Computed properties of CaMgSn2O6 (Pmn21)

This crystal was built from CaTiO3 (Pnma) by replacing 50% of the Ca by Mg in an ordered pattern, then replacing Ti by Sn.

Method
r2SCAN: meta-GGA DFT (VASP), gave the structure
HSE06: hybrid DFT (VASP), at the r2SCAN geometry
PBEsol: plane-wave DFT (VASP), relaxed for itself

Computing times, on virtual CPUs of a shared Intel Xeon server
Method | k-points | One run
r2SCAN (VASP) | 4×3×4 | 4.7 min on 2 CPUs
PBEsol (VASP) | 4×3×4 | 4.8 min on 1 CPU
MN15-L (VASP) | 4×3×4 | 13 min on 6 CPUs
mBJ (VASP) | 4×3×4 | 7.8 min on 1 CPU
B1WC (VASP) | 2×2×2 | 2.2 min on 16 CPUs
HSE06 (VASP) | 3×2×3 | 8 min on 16 CPUs
HSE06+BSE (VASP) | 5×3×5 | 17 min on 16 CPUs
One run is the wall time to compute the 20-atom cell from scratch, at fixed geometry with those k-points, plus any analysis of its bands, orbitals and charges, which differs between methods. Semilocal runs correct the energies, forces and stresses of HSE06 (VASP) for a coarse k-mesh, and a single run's time leaves them out. The time of a method with +BSE in its name includes its semilocal bands and screening, but not the run whose gap it borrows.

The HSE06 k-mesh is coarse, which can put its gap about 0.05 eV off.

Structure
{"space_group": "Pmn21 (No. 31)", "abc_angstrom": [7.804, 5.589, 5.369], "angles": [90, 90, 90], "sites": [["O", "2a", 0, 0.8205, 0.1086], ["O", "2a", 0, 0.2956, 0.3527], ["O", "4b", 0.3197, 0.0389, 0.2054], ["O", "4b", 0.3169, 0.5656, 0.3218], ["Mg", "2a", 0, 0.1888, 0.9755], ["Ca", "2a", 0, 0.697, 0.5123], ["Sn", "4b", 0.2493, 0.2495, 0.4982]]}

Ca has 8 O at 2.27 to 2.78 Å; Mg has 6 O at 2.11 to 2.39 Å; Sn has 6 O at 2.03 to 2.11 Å.

Properties
Band gap (eV): r2SCAN gives 3.11, HSE06 gives 4.01, PBEsol gives 2.38
Formation energy (eV/atom): r2SCAN gives −2.384, PBEsol gives −2.239
Volume per atom (Å³): r2SCAN gives 11.71, PBEsol gives 11.72
Harmonic-mean electron mass (m_e): r2SCAN gives 0.339, PBEsol gives 0.322

In r2SCAN the valence edge is mainly O p; the conduction edge is mainly Sn s, O s and O p. Excitons were added by the Bethe-Salpeter equation (HSE06+BSE, in VASP), on r2SCAN bands moved rigidly to the gap of HSE06. The equation's k-mesh and limited bands can put its refractive index 5% off, or 10% near the absorption edge. HSE06's gap is often 1 to 3 eV too narrow in a wide-gap crystal, and about 1 eV in a thin film, which puts the excitons too low by as much, and an index up to 15% too high. In HSE06+BSE, the mean refractive index at 589 nm is 2.03.

Stability
At 0 K, the machine-learned potential MACE-MPA-0 finds no imaginary vibration in a supercell of 80 atoms.